Relaxed structures: PtSeTe

Films of PtSeTe with (11-20) faces were cut to different thicknesses. Each has the bulk's composition, and bare surfaces. The in-plane lattice was held at the bulk's, and all atoms relaxed.

The (11-20) surface of PtSeTe (P3m1), 3.9 Å film, relaxed in PBEsol (VASP):
6
Lattice="4.9337 0 0 0 6.7814 0 0 0 14.9619" pbc="T T F"
Te 3.387 5.305 6.562
Se 1.51 1.495 6.696
Pt 0.036 3.373 6.986
Pt 0.036 6.763 7.975
Se 1.51 4.885 8.266
Te 3.387 1.914 8.4
